Relaxed structures: LiLuPtGe

In LiLuPtGe, a fraction x of the Lu atoms was replaced by Y. Every composition used one cell of 16 atoms with 4 of these sites, and the atoms and the lattice relaxed.

LiLuPtGe (F-43m), relaxed in HSE06 (VASP):
{"group": "F-43m", "cell": {"a": 6.42}, "sites": [["Ge", "4d", 0.25, 0.25, 0.75], ["Li", "4a", 0, 0, 0], ["Lu", "4c", 0.25, 0.25, 0.25], ["Pt", "4b", 0, 0, 0.5]]}

Li4YLu3Pt4Ge4 (P-43m), relaxed in PBEsol (VASP):
{"group": "P-43m", "cell": {"a": 6.39}, "sites": [["Ge", "1b", 0.5, 0.5, 0.5], ["Ge", "3d", 0, 0, 0.5], ["Li", "4e", 0.2524, 0.2524, 0.7476], ["Lu", "3c", 0, 0.5, 0.5], ["Pt", "4e", 0.2529, 0.2529, 0.2529], ["Y", "1a", 0, 0, 0]]}

Li4YLu3Pt4Ge4 (P-43m), relaxed in r2SCAN (VASP):
{"group": "P-43m", "cell": {"a": 6.434}, "sites": [["Ge", "1b", 0.5, 0.5, 0.5], ["Ge", "3d", 0, 0, 0.5], ["Li", "4e", 0.253, 0.253, 0.747], ["Lu", "3c", 0, 0.5, 0.5], ["Pt", "4e", 0.2534, 0.2534, 0.2534], ["Y", "1a", 0, 0, 0]]}

Li2YLuPt2Ge2 (P-4m2), relaxed in HSE06 (VASP):
{"group": "P-4m2", "cell": {"a": 4.563, "c": 6.454}, "sites": [["Ge", "1b", 0.5, 0.5, 0], ["Ge", "1d", 0, 0, 0.5], ["Li", "2g", 0, 0.5, 0.2456], ["Lu", "1a", 0, 0, 0], ["Pt", "2g", 0, 0.5, 0.7549], ["Y", "1c", 0.5, 0.5, 0.5]]}

Li2YLuPt2Ge2 (P-4m2), relaxed in PBEsol (VASP):
{"group": "P-4m2", "cell": {"a": 4.533, "c": 6.413}, "sites": [["Ge", "1b", 0.5, 0.5, 0], ["Ge", "1d", 0, 0, 0.5], ["Li", "2g", 0, 0.5, 0.245], ["Lu", "1a", 0, 0, 0], ["Pt", "2g", 0, 0.5, 0.7562], ["Y", "1c", 0.5, 0.5, 0.5]]}

Li2YLuPt2Ge2 (P-4m2), relaxed in r2SCAN (VASP):
{"group": "P-4m2", "cell": {"a": 4.563, "c": 6.464}, "sites": [["Ge", "1b", 0.5, 0.5, 0], ["Ge", "1d", 0, 0, 0.5], ["Li", "2g", 0, 0.5, 0.2442], ["Lu", "1a", 0, 0, 0], ["Pt", "2g", 0, 0.5, 0.7571], ["Y", "1c", 0.5, 0.5, 0.5]]}

Li4Y3LuPt4Ge4 (P-43m), relaxed in PBEsol (VASP):
{"group": "P-43m", "cell": {"a": 6.431}, "sites": [["Ge", "1b", 0.5, 0.5, 0.5], ["Ge", "3d", 0, 0, 0.5], ["Li", "4e", 0.2474, 0.2474, 0.7526], ["Lu", "1a", 0, 0, 0], ["Pt", "4e", 0.2468, 0.2468, 0.2468], ["Y", "3c", 0, 0.5, 0.5]]}

LiYPtGe (F-43m), relaxed in HSE06 (VASP):
{"group": "F-43m", "cell": {"a": 6.486}, "sites": [["Ge", "4d", 0.25, 0.25, 0.75], ["Li", "4a", 0, 0, 0], ["Pt", "4b", 0, 0, 0.5], ["Y", "4c", 0.25, 0.25, 0.25]]}

LiYPtGe (F-43m), relaxed in PBEsol (VASP):
{"group": "F-43m", "cell": {"a": 6.451}, "sites": [["Ge", "4d", 0.25, 0.25, 0.75], ["Li", "4a", 0, 0, 0], ["Pt", "4b", 0, 0, 0.5], ["Y", "4c", 0.25, 0.25, 0.25]]}

LiYPtGe (F-43m), relaxed in r2SCAN (VASP):
{"group": "F-43m", "cell": {"a": 6.501}, "sites": [["Ge", "4d", 0.25, 0.25, 0.75], ["Li", "4a", 0, 0, 0], ["Pt", "4b", 0, 0, 0.5], ["Y", "4c", 0.25, 0.25, 0.25]]}
